Relaxed structures: La3Rh2

In La3Rh2, one La atom in 18 (4-fold site) was replaced by Zr or Hf. All runs used one cell of 30 atoms, in which the atoms and the lattice relaxed.

La3Rh2 (R-3), relaxed in HSE06:
{"group": "R-3", "cell": {"a": 9.023, "c": 16.965}, "sites": [["La", "3a", 0, 0, 0], ["La", "6c", 0, 0, 0.2043], ["La", "18f", 0.0221, 0.2651, 0.5925], ["Rh", "18f", 0.0228, 0.6137, 0.5705]]}

La3Rh2 (R-3), relaxed in HSE12s:
{"group": "R-3", "cell": {"a": 9.034, "c": 16.988}, "sites": [["La", "3a", 0, 0, 0], ["La", "6c", 0, 0, 0.2046], ["La", "18f", 0.0233, 0.2655, 0.5925], ["Rh", "18f", 0.0239, 0.6137, 0.5704]]}

Zr substituting for La (4-fold site) in La3Rh2 (R-3), 1 in 18, relaxed in r2SCAN:
30
Lattice="4.4817 -7.7759 -0.0196 -4.4372 -7.7502 -0.0241 4.4466 2.5424 -11.2802" pbc="T T T"
La 5.473 -9.906 -10.074
La 2.256 -7.654 -9.986
La 5.707 -5.937 -9.978
Rh 2.851 -10.988 -9.619
Rh 3.593 0.146 -9.575
Rh 2.685 -4.87 -9.511
La 4.446 -2.652 -9.107
La 0.016 -5.126 -7.839
Rh 1.195 -7.663 -7.282
Rh 5.92 -4.79 -7.259
Rh 2.049 -3.159 -7.194
La 3.231 -9.591 -6.89
Zr 3.425 -5.695 -6.923
La 2.217 -0.132 -6.903
La 4.425 -2.605 -5.678
La 1.039 -7.16 -4.474
La 2.176 -12.825 -4.448
La 1.223 -3.317 -4.372
Rh 3.523 -5.103 -4.264
Rh 2.557 -9.953 -4.078
Rh -1.657 -8.33 -4.088
La 4.443 -7.767 -3.526
La 0.02 -10.336 -2.244
Rh 0.925 -13.108 -1.697
Rh 1.915 -8.197 -1.661
Rh 1.637 -2.014 -1.643
La -1.23 -7.069 -1.304
La 2.279 -5.36 -1.273
La -0.987 -3.162 -1.28
La -0.01 -0.067 -0.015

Zr substituting for La (4-fold site) in La3Rh2 (R-3), 1 in 18, relaxed in PBEsol:
30
Lattice="4.4182 -7.6438 -0.0265 -4.3804 -7.6221 -0.0181 4.4037 2.5005 -11.0984" pbc="T T T"
La 5.428 -9.705 -9.902
La 2.258 -7.539 -9.838
La 5.628 -5.847 -9.837
Rh 2.823 -10.805 -9.47
Rh 2.624 -4.779 -9.382
Rh 3.545 0.133 -9.425
La 4.414 -2.6 -8.967
La 0.003 -5.05 -7.695
Rh 1.137 -7.583 -7.174
Rh 5.861 -4.676 -7.156
Rh 2.016 -3.096 -7.098
La 3.223 -9.425 -6.789
Zr 3.383 -5.613 -6.821
La 2.17 -0.131 -6.789
La 4.397 -2.545 -5.594
La 2.17 -12.621 -4.38
La 1.037 -7.028 -4.385
La 1.209 -3.258 -4.312
Rh 3.482 -5.013 -4.176
Rh 2.518 -9.786 -3.993
Rh -1.616 -8.193 -4.001
La 4.391 -7.642 -3.461
La 0.02 -10.181 -2.211
Rh 0.909 -12.897 -1.683
Rh 1.885 -8.053 -1.634
Rh 1.619 -1.988 -1.62
La -1.194 -6.955 -1.27
La 2.234 -5.247 -1.252
La -0.982 -3.121 -1.243
La 0.002 -0.044 -0.002

Zr substituting for La (4-fold site) in La3Rh2 (R-3), 1 in 18, relaxed in HSE06:
30
Lattice="4.5032 -7.8079 -0.0322 -4.4744 -7.7913 -0.0471 4.4651 2.5329 -11.1949" pbc="T T T"
La 5.437 -10.001 -10.042
La 2.228 -7.7 -9.947
La 5.731 -5.989 -9.904
Rh 2.844 -11.103 -9.547
Rh 2.722 -4.933 -9.451
Rh 3.655 0.188 -9.483
La 4.426 -2.68 -9.076
La 0.002 -5.18 -7.779
Rh 1.217 -7.696 -7.243
Rh 5.931 -4.868 -7.191
Rh 2.114 -3.218 -7.152
La 3.208 -9.651 -6.868
Zr 3.437 -5.736 -6.9
La 2.237 -0.167 -6.827
La 4.459 -2.649 -5.642
La 1.024 -7.217 -4.462
La 2.204 -12.865 -4.423
La 1.236 -3.329 -4.36
Rh 3.548 -5.094 -4.278
Rh 2.55 -10.001 -4.07
Rh -1.675 -8.386 -4.072
La 4.466 -7.778 -3.555
La 0.002 -10.377 -2.224
Rh 0.884 -13.176 -1.746
Rh 1.943 -8.225 -1.68
Rh 1.613 -2.004 -1.644
La -1.283 -7.094 -1.295
La 2.272 -5.408 -1.285
La -0.99 -3.159 -1.279
La 4.459 -7.877 -0.058

Hf substituting for La (4-fold site) in La3Rh2 (R-3), 1 in 18, relaxed in r2SCAN:
30
Lattice="4.4804 -7.7646 -0.0339 -4.4384 -7.7403 -0.0393 4.4457 2.5178 -11.2833" pbc="T T T"
La 5.47 -9.92 -10.104
La 2.258 -7.679 -10.016
La 5.701 -5.955 -9.994
Rh 2.844 -10.99 -9.637
Rh 3.602 0.127 -9.56
Rh 2.694 -4.9 -9.51
La 4.439 -2.675 -9.123
La -0.008 -5.119 -7.85
Rh 1.237 -7.623 -7.308
Rh 5.888 -4.836 -7.254
Rh 2.066 -3.201 -7.184
Hf 3.388 -5.694 -6.957
La 3.222 -9.583 -6.907
La 2.213 -0.141 -6.902
La 4.422 -2.621 -5.691
La 2.186 -12.813 -4.465
La 1.041 -7.145 -4.502
La 1.209 -3.306 -4.367
Rh 3.519 -5.093 -4.318
Rh 2.56 -9.945 -4.104
Rh -1.658 -8.314 -4.117
La 4.439 -7.746 -3.542
La 0.017 -10.319 -2.274
Rh 0.925 -13.092 -1.728
Rh 1.921 -8.19 -1.685
Rh 1.637 -2.005 -1.65
La -1.228 -7.06 -1.321
La 2.281 -5.364 -1.289
La -0.988 -3.161 -1.284
La -0.009 -0.08 -0.009

Hf substituting for La (4-fold site) in La3Rh2 (R-3), 1 in 18, relaxed in PBEsol:
30
Lattice="4.4192 -7.636 -0.0387 -4.3809 -7.6139 -0.0304 4.4042 2.4795 -11.0966" pbc="T T T"
La 4.409 2.428 -11.092
La 5.429 -9.718 -9.92
La 2.264 -7.56 -9.857
La 5.629 -5.864 -9.847
Rh 2.82 -10.808 -9.484
Rh 2.633 -4.806 -9.38
Rh 3.554 0.118 -9.407
La 4.41 -2.62 -8.981
La -0.013 -5.046 -7.697
Rh 1.175 -7.549 -7.189
Rh 5.839 -4.705 -7.152
Rh 2.03 -3.129 -7.091
La 3.219 -9.422 -6.801
Hf 3.357 -5.616 -6.845
La 2.162 -0.138 -6.788
La 4.394 -2.556 -5.606
La 2.179 -12.612 -4.395
La 1.04 -7.017 -4.405
La 1.199 -3.253 -4.307
Rh 3.481 -5.009 -4.215
Rh 2.521 -9.781 -4.013
Rh -1.616 -8.183 -4.025
La 4.389 -7.632 -3.474
La 0.02 -10.17 -2.236
Rh 0.91 -12.886 -1.708
Rh 1.89 -8.05 -1.652
Rh 1.62 -1.983 -1.627
La -1.191 -6.949 -1.284
La 2.238 -5.251 -1.264
La -0.981 -3.12 -1.243

Hf substituting for La (4-fold site) in La3Rh2 (R-3), 1 in 18, relaxed in HSE06:
30
Lattice="4.4979 -7.7997 -0.0346 -4.4786 -7.7884 -0.0606 4.452 2.5215 -11.199" pbc="T T T"
La 5.408 -10.011 -10.066
La 2.2 -7.716 -9.974
La 5.704 -5.996 -9.904
Rh 2.812 -11.111 -9.541
Rh 2.715 -4.949 -9.464
Rh 3.65 0.182 -9.471
La 4.398 -2.689 -9.088
La -0.024 -5.175 -7.792
Rh 1.236 -7.668 -7.259
Rh 5.898 -4.919 -7.163
Rh 2.114 -3.246 -7.148
La 3.196 -9.643 -6.883
Hf 3.388 -5.734 -6.925
La 2.236 -0.168 -6.821
La 4.461 -2.665 -5.652
La 1.021 -7.212 -4.478
La 2.218 -12.854 -4.419
La 1.227 -3.32 -4.358
Rh 3.55 -5.077 -4.313
Rh 2.554 -9.996 -4.088
Rh -1.677 -8.378 -4.091
La 4.461 -7.757 -3.567
La -0.01 -10.367 -2.242
Rh 0.866 -13.163 -1.774
Rh 1.945 -8.221 -1.696
Rh 1.607 -1.985 -1.65
La -1.289 -7.088 -1.303
La 2.263 -5.415 -1.296
La -0.995 -3.157 -1.284
La 4.441 -7.876 -0.061

Hf substituting for La (4-fold site) in La3Rh2 (R-3), 1 in 18, relaxed in HSE12s:
30
Lattice="4.5075 -7.815 -0.0337 -4.4761 -7.7967 -0.0582 4.4556 2.5243 -11.2159" pbc="T T T"
La 5.41 -10.033 -10.079
La 2.211 -7.723 -9.984
La 5.717 -6.012 -9.918
Rh 2.834 -11.129 -9.551
Rh 2.733 -4.97 -9.46
Rh 3.671 0.203 -9.474
La 4.404 -2.699 -9.104
La -0.017 -5.18 -7.8
Rh 1.252 -7.671 -7.263
Rh 5.904 -4.934 -7.178
Rh 2.146 -3.264 -7.15
La 3.202 -9.653 -6.889
Hf 3.407 -5.742 -6.93
La 2.234 -0.169 -6.831
La 4.466 -2.662 -5.657
La 1.018 -7.219 -4.484
La 2.222 -12.864 -4.429
La 1.233 -3.325 -4.369
Rh 3.552 -5.086 -4.328
Rh 2.545 -10.008 -4.093
Rh -1.673 -8.396 -4.1
La 4.468 -7.774 -3.572
La -0.002 -10.382 -2.236
Rh 0.874 -13.195 -1.776
Rh 1.959 -8.229 -1.704
Rh 1.596 -1.977 -1.658
La -1.295 -7.091 -1.309
La 2.268 -5.438 -1.297
La -0.985 -3.162 -1.282
La 4.452 -7.899 -0.061
